Relaxed structures: SrGa2Al2

One point defect at a time was put into SrGa2Al2: Sr-on-Al antisite (5-fold site); Ga vacancy (5-fold site); Ga interstitial. The perfect cell has 25 atoms. Its lattice was held, and the atoms relaxed.

A neutral Sr-on-Al antisite (5-fold site) in SrGa2Al2 (Imm2), 25-atom cell, relaxed in PBEsol (GPAW):
25
Lattice="2.2285 -6.5528 -5.4647 -2.2285 6.5528 -5.4647 6.6854 2.1843 -5.4647" pbc="T T T"
Al 6.76 0.117 -13.665
Ga 4.593 2.102 -13.673
Sr 4.527 0.007 -10.862
Sr 4.465 4.312 -10.88
Al 6.667 -2.355 -9.803
Al 2.247 -2.013 -9.803
Al 2.056 2.202 -9.827
Al 2.401 6.535 -9.827
Al 4.457 -2.184 -8.249
Ga 2.092 0.082 -8.209
Al -0.074 2.067 -8.201
Ga 2.228 4.369 -8.248
Ga 2.226 -3.82 -8.123
Ga 6.687 -0.548 -8.123
Al 3.883 2.195 -8.122
Al 0.574 6.543 -8.122
Ga 4.421 -4.402 -6.887
Ga 4.493 0.033 -6.887
Ga -0.046 4.38 -6.874
Ga 4.503 4.357 -6.874
Ga 0 0 -6.575
Sr 2.22 -2.128 -5.415
Sr 2.158 2.177 -5.397
Sr 0 0 -3.498
Sr 0 0 -0.047

A neutral Ga vacancy (5-fold site) in SrGa2Al2 (Imm2), 25-atom cell, relaxed in PBEsol (GPAW):
24
Lattice="2.2285 -6.5528 -5.4647 -2.2285 6.5528 -5.4647 6.6854 2.1843 -5.4647" pbc="T T T"
Ga 4.448 2.285 -13.722
Al 6.688 -0.258 -13.508
Ga 6.657 2.082 -12.226
Sr 4.457 4.369 -11.005
Sr 4.396 0.037 -10.943
Al 6.685 -2.184 -10.004
Al 2.223 -2.245 -9.595
Al 2.234 2.245 -9.595
Al 6.635 2.185 -9.617
Al 2.279 6.552 -9.617
Al 4.577 -2.166 -8.261
Ga 6.695 -0.101 -8.257
Al -0.12 2.166 -8.261
Ga 2.228 0 -8.197
Al 4.454 2.442 -8.043
Ga 2.381 4.39 -8.041
Ga 4.485 0.102 -6.762
Ga 4.42 -4.335 -6.737
Ga 0.037 4.335 -6.737
Sr 2.281 -2.138 -5.508
Sr 2.176 2.138 -5.508
Sr -2.167 6.516 -5.478
Al 2.228 0 -2.732
Ga -0.153 2.162 -2.576

A neutral Ga interstitial in SrGa2Al2 (Imm2), 25-atom cell, relaxed in PBEsol (GPAW):
26
Lattice="2.2285 -6.5528 -5.4647 -2.2285 6.5528 -5.4647 6.6854 2.1843 -5.4647" pbc="T T T"
Ga 4.357 2.226 -13.65
Al 6.604 -0.006 -13.626
Ga 6.336 2.242 -11.988
Sr 4.497 -0.065 -11.164
Sr 4.457 4.369 -10.787
Al 6.685 -2.184 -9.713
Al 2.251 -2.106 -9.575
Al 2.206 2.106 -9.575
Al 2.207 6.538 -9.548
Ga 1.071 0.047 -8.429
Ga 3.386 -0.047 -8.429
Al 4.608 -2.279 -8.154
Ga 6.785 -0.042 -8.186
Al 4.539 2.191 -8.161
Al -0.151 2.279 -8.154
Ga 2.187 4.298 -8.184
Ga 4.457 4.369 -6.761
Ga 4.414 -4.387 -6.656
Ga 0.043 4.387 -6.656
Ga 4.806 -0.058 -6.523
Sr 6.646 2.249 -5.699
Sr 2.217 -2.071 -5.625
Sr 2.24 2.071 -5.625
Al 0.021 0.014 -4.083
Al 2.228 0 -2.704
Ga 0.041 2.254 -2.719
